Crystal record: Mo3Re7 (P3m1)

The starting structure is that of Re (P6_3/mmc), with 3/10 of the Re replaced by Mo in one ordered arrangement.

How was it computed?
Structure relaxed by PBEsol in the program VASP. Relaxed separately: the machine-learned potential SevenNet-l3i5.

Computing times, on virtual CPUs of a shared Intel Xeon server
Method | k-points | One run
PBEsol (VASP) | 14×14×2 | 4.5 min on 2 CPUs
SevenNet-l3i5 | n/a | under 1 s on 1 CPU
One run is the wall time to compute the 10-atom cell from scratch, at fixed geometry with those k-points, plus any analysis of its bands, orbitals and charges, which differs between methods.

A machine-learned potential finds that this structure, once disturbed, distorts and gains at least 50 meV per atom. The density of states is a broadened average over interpolated bands, and can be 20% or more from the value at the Fermi level itself. The k-mesh alone can make changes of about 3% in the density of states, so its trend here is hardly resolved.

Where are the atoms?
The crystal is trigonal (P3m1). Its primitive cell in POSCAR format:
Mo3Re7
1.0
2.7516 0 0
-1.3758 2.383 0
0 0 22.6763
Mo Re
3 7
Direct
0.3333 0.6667 0.0471
0.3333 0.6667 0.2475
0.6667 0.3333 0.3543
0.6667 0.3333 0.1477
0.3333 0.6667 0.4566
0.6667 0.3333 0.5525
0.3333 0.6667 0.6524
0.6667 0.3333 0.7486
0.3333 0.6667 0.8488
0.6667 0.3333 0.9444

What does the calculation predict?
Property | PBEsol | SevenNet-l3i5
Formation energy (eV/atom) | 0.141 | 0.116
Volume per atom (Å³) | 14.87 | 15.51
Density of states at E_F (states/eV per atom) | 0.98 | n/a

It has no band gap in PBEsol, and the states at the Fermi level are mainly Re d and Mo d. TPSS in the program VASP has no result, as it failed a test of convergence.

What is known of its stability?
At 0 K, SevenNet-l3i5 finds it unstable, with imaginary vibration at the zone centre (down to 33i cm⁻¹). In PBEsol it is unstable against its elements.